Crystal record: CsRbCaBr4 (I4mm)

This crystal was modelled from CsRbCaCl4 (I4mm) by replacing Cl by Br.

Structure relaxed by r2SCAN in our DFT code. Also run on that structure: the hybrid HSE06 (VASP). Relaxed separately: PBEsol (our DFT code) and the machine-learned potential PET-MAD-S 1.6.

Computing times, on virtual CPUs of a shared AMD EPYC server
Method | k-points | One run
r2SCAN (our DFT code) | 5×5×5 | 49 s on 1 CPU
PBEsol (our DFT code) | 5×5×5 | 26 s on 1 CPU
HLE17 (VASP) | 5×5×5 | not given
rSCAN (VASP) | 5×5×5 | not given
r2SCANh (VASP) | 3×3×3 | not given
HSE06 (VASP) | 3×3×3 | not given
HSE06+BSE (VASP) | 4×4×4 | not given
PET-MAD-S 1.6 | n/a | under 1 s on 1 CPU
One run is the wall time to compute the 7-atom cell from scratch, at fixed geometry with those k-points, plus any analysis of its bands, orbitals and charges, which differs between methods. The time of a method with +BSE in its name includes its semilocal bands and screening, but not the run whose gap it borrows.

The formation energy's elemental references include the Br2 molecule.

data_CsRbCaBr4
_symmetry_space_group_name_H-M 'I4mm'
_symmetry_Int_Tables_number 107
_cell_length_a 5.651
_cell_length_b 5.651
_cell_length_c 17.733
_cell_angle_alpha 90
_cell_angle_beta 90
_cell_angle_gamma 90
loop_
_atom_site_label
_atom_site_fract_x
_atom_site_fract_y
_atom_site_fract_z
Br1 0 0 0.5195
Br2 0 0 0.195
Br3 0 0.5 0.353
Ca1 0 0 0.3565
Rb1 0 0 0.7155
Cs1 0 0 0.9973

Ca has 6 Br at 2.83 to 2.89 Å.

At 0 K, r2SCAN finds a vibration that is very soft or unstable.

Property | Method and value
Band gap (eV) | r2SCAN gives 4.90, HSE06 gives 5.39, PBEsol gives 4.21
Formation energy (eV/atom) | r2SCAN gives −2.269, PBEsol gives −2.036, PET-MAD-S 1.6 gives −2.278
Volume per atom (Å³) | r2SCAN gives 40.45, PBEsol gives 38.98, PET-MAD-S 1.6 gives 40.45
Bulk modulus (GPa) | PET-MAD-S 1.6 gives 15
Harmonic-mean electron mass (m_e) | r2SCAN gives 0.390, PBEsol gives 0.364
Harmonic-mean hole mass (m_e) | r2SCAN gives 2.33, PBEsol gives 2.13

In r2SCAN the gap is indirect; the valence edge is mainly Br p. HLE17 in the program VASP disagrees on the harmonic-mean hole mass, giving 3.23 m_e. Excitons were added by the Bethe-Salpeter equation (HSE06+BSE, in VASP), on PBEsol bands moved rigidly to the gap of HSE06. In tests, such excitons' binding energies lay up to 35% above those of published calculations. The ions are held still. In a polar crystal their screening weakens the real binding, at times severalfold if it is well under 1 eV. The equation's k-mesh and limited bands can put its refractive index 5% off, or 10% near the absorption edge. HSE06's gap is often 1 to 3 eV too narrow in a wide-gap crystal, and about 1 eV in a thin film, which puts the excitons too low by as much, and an index up to 15% too high. In HSE06+BSE, the lowest direct exciton's binding energy is 0.85 eV, the lowest bright exciton's energy is 4.68 eV and the mean refractive index at 589 nm is 1.85. The binding energy counts from the smallest direct gap, and that exciton is bright.